Relaxed structures: ScAuO3

In ScAuO3, a fraction x of the Sc atoms was replaced by Ga. Every composition used one cell of 10 atoms with 2 of these sites, and the atoms and the lattice relaxed.

ScAuO3 (Cmmm), relaxed in SCAN+rVV10 (VASP):
{"group": "Cmmm", "cell": {"a": 8.021, "b": 10.077, "c": 3.151}, "sites": [["Au", "2a", 0, 0, 0], ["Au", "2b", 0, 0.5, 0], ["O", "4j", 0, 0.1308, 0.5], ["O", "8p", 0.1697, 0.361, 0], ["Sc", "4f", 0.25, 0.25, 0.5]]}

ScAuO3 (Cmmm), relaxed in LDA (SIESTA):
{"group": "Cmmm", "cell": {"a": 7.892, "b": 9.999, "c": 3.148}, "sites": [["Au", "2a", 0, 0, 0], ["Au", "2b", 0, 0.5, 0], ["O", "4j", 0, 0.1341, 0.5], ["O", "8p", 0.173, 0.3603, 0], ["Sc", "4f", 0.25, 0.25, 0.5]]}

ScGaAu2O6 (P2/m), relaxed in PBEsol (our DFT code):
{"group": "P2/m", "cell": {"a": 6.285, "b": 3.068, "c": 6.441, "beta": 102.86}, "sites": [["Au", "1a", 0, 0, 0], ["Au", "1g", 0.5, 0, 0.5], ["Ga", "1f", 0, 0.5, 0.5], ["O", "2m", 0.1801, 0, 0.4683], ["O", "2m", 0.4659, 0, 0.1922], ["O", "2n", 0.1273, 0.5, 0.857], ["Sc", "1e", 0.5, 0.5, 0]]}

ScGaAu2O6 (P2/m), relaxed in SCAN+rVV10 (VASP):
{"group": "P2/m", "cell": {"a": 6.276, "b": 3.066, "c": 6.44, "beta": 103.28}, "sites": [["Au", "1a", 0, 0, 0], ["Au", "1g", 0.5, 0, 0.5], ["Ga", "1f", 0, 0.5, 0.5], ["O", "2m", 0.1807, 0, 0.4712], ["O", "2m", 0.4626, 0, 0.1921], ["O", "2n", 0.1256, 0.5, 0.8562], ["Sc", "1e", 0.5, 0.5, 0]]}

ScGaAu2O6 (P2/m), relaxed in LDA (SIESTA):
{"group": "P2/m", "cell": {"a": 6.246, "b": 3.065, "c": 6.375, "beta": 104.13}, "sites": [["Au", "1a", 0, 0, 0], ["Au", "1g", 0.5, 0, 0.5], ["Ga", "1f", 0, 0.5, 0.5], ["O", "2m", 0.177, 0, 0.4613], ["O", "2m", 0.4622, 0, 0.1884], ["O", "2n", 0.1298, 0.5, 0.8543], ["Sc", "1e", 0.5, 0.5, 0]]}

GaAuO3 (Cmmm), relaxed in PBEsol (our DFT code):
{"group": "Cmmm", "cell": {"a": 7.779, "b": 9.866, "c": 2.991}, "sites": [["Au", "2a", 0, 0, 0], ["Au", "2b", 0, 0.5, 0], ["Ga", "4f", 0.25, 0.25, 0.5], ["O", "4j", 0, 0.1397, 0.5], ["O", "8p", 0.1785, 0.3588, 0]]}

GaAuO3 (Cmmm), relaxed in SCAN+rVV10 (VASP):
{"group": "Cmmm", "cell": {"a": 7.737, "b": 9.869, "c": 2.979}, "sites": [["Au", "2a", 0, 0, 0], ["Au", "2b", 0, 0.5, 0], ["Ga", "4f", 0.25, 0.25, 0.5], ["O", "4j", 0, 0.1398, 0.5], ["O", "8p", 0.1781, 0.3586, 0]]}

GaAuO3 (Cmmm), relaxed in LDA (SIESTA):
{"group": "Cmmm", "cell": {"a": 7.616, "b": 9.877, "c": 2.989}, "sites": [["Au", "2a", 0, 0, 0], ["Au", "2b", 0, 0.5, 0], ["Ga", "4f", 0.25, 0.25, 0.5], ["O", "4j", 0, 0.1426, 0.5], ["O", "8p", 0.1833, 0.3604, 0]]}
